Computed properties of ZrTaC (P21/m)

ZrTaC was derived from Ta2C (P-3m1) by making a 1 + 1 superlattice of Ta and Mo (0001) planes, then rearranging the Mo and Ta atoms into a pattern of space group P21/m, then replacing Mo by Zr.

How was it computed?
Structure relaxed by r2SCAN in our DFT code. Relaxed separately: the hybrid HSE06 (our DFT code), PBEsol (our DFT code) and the machine-learned potential PET-OMat-S.

Computing times, on virtual CPUs of a shared AMD EPYC server
Method | k-points | One run
r2SCAN (our DFT code) | 9×13×8 | 80 s on 1 CPU
r2SCAN (VASP) | 9×13×8 | not given
PBEsol (our DFT code) | 9×13×8 | 47 s on 1 CPU
SCAN+rVV10 (VASP) | 9×13×8 | not given
MS2 (VASP) | 9×13×8 | not given
HSE06 (our DFT code) | 9×12×8 | 67 s on 8 CPUs
PET-OMat-S | n/a | under 1 s on 1 CPU
One run is the wall time to compute the 6-atom cell from scratch, at fixed geometry with those k-points, plus any analysis of its bands, orbitals and charges, which differs between methods.

The formation energy's elemental references include diamond-cubic C. HSE06 tends to make a metal's bands too wide and its moments too large, so a GGA is often nearer to measurement. The density of states is a broadened average over interpolated bands, and can be 20% or more from the value at the Fermi level itself.

What does the calculation predict?
Property | r2SCAN | HSE06 | PBEsol | PET-OMat-S
Formation energy (eV/atom) | −0.678 | −0.697 | −0.610 | −0.602
Volume per atom (Å³) | 15.32 | 15.22 | 14.96 | 15.39
Bulk modulus (GPa) | n/a | n/a | n/a | 165
Density of states within 0.4 eV of E_F (states/eV per atom) | 0.63 | 0.50 | 0.68 | n/a

It has no band gap in r2SCAN, and the states at the Fermi level are mainly Zr d and Ta d. It has none in HSE06 either.

What is known of its stability?
At 0 K, PET-OMat-S finds no imaginary vibration in a supercell of 24 atoms.

Where are the atoms?
The crystal is monoclinic (P21/m). Its primitive cell in extended XYZ format, in Å:
6
Lattice="-0.0603 0.0348 5.1407 -1.5913 -2.7562 0 4.8672 -2.8101 -0.077" pbc="T T T"
C 0.015 -0.009 5.119
C 1.562 -2.739 0.05
Zr 3.298 -3.742 1.236
Zr 3.146 -1.816 3.856
Ta 1.609 -0.929 1.28
Ta -0.032 -1.819 3.889